Monoclinic InGaBAl3N6 from first principles

This crystal was derived from InGa2Al3N6 (Cm; itself made from AlN by substitution) by replacing 50% of the Ga by B in an ordered pattern.

How was it computed?
PBE: plane-wave DFT (VASP), gave the structure
HSE06@PBE: hybrid DFT (GPAW), at the PBE geometry
PET-OMat-S: machine-learned potential, relaxed for itself

Computing times, on virtual CPUs of a shared server
Method | k-points | One run
PBE (VASP) | 8×5×8 | not given
SCAN (VASP) | 8×5×8 | not given
HSE06@PBE (GPAW) | 4×3×4 | 7.6 min on 4 CPUs
PET-OMat-S | n/a | under 1 s on 1 CPU
One run is the wall time to compute the 12-atom cell from scratch, at fixed geometry with those k-points, plus any analysis of its bands, orbitals and charges, which differs between methods.

A machine-learned potential finds that this structure, once disturbed, distorts and gains at least 64 meV per atom.

Where are the atoms?
The crystal is monoclinic (Cm). Its primitive cell in extended XYZ format, in Å:
12
Lattice="0 3.1263 0 0.0151 0 -5.0977 -8.1313 -1.5632 0.0245" pbc="T T T"
N -1.959 0 -0.945
N -1.057 1.563 -2.93
N -4.542 1.563 -0.624
N -3.406 0 -3.091
N -7.062 0 -0.634
N -6.281 1.563 -3.159
Al -4.422 1.563 -2.522
Al -7.237 0 -2.514
Al -6.263 1.563 -5.074
B -1.933 0 -2.46
Ga -3.601 0 -5.086
In -0.924 1.563 -5.072

Al has 4 N at 1.85 to 1.99 Å; In has 4 N at 2.10 to 2.15 Å; Ga has 4 N at 1.91 to 2.00 Å.

What does the calculation predict?
Property | PBE | HSE06@PBE | PET-OMat-S
Band gap (eV) | 1.98 | 3.17 | n/a
Formation energy (eV/atom) | −0.766 | n/a | −0.823
Volume per atom (Å³) | 10.80 | n/a | 10.80
Harmonic-mean electron mass (m_e) | 0.269 | n/a | n/a

In PBE the gap is direct; the valence edge is mainly N p. Local-orbital LDA in the program CP2K disagrees on the formation energy, giving −1.132 eV/atom.

What is known of its stability?
At 0 K, PET-OMat-S finds it unstable, with imaginary vibration at the zone centre (down to 330i cm⁻¹).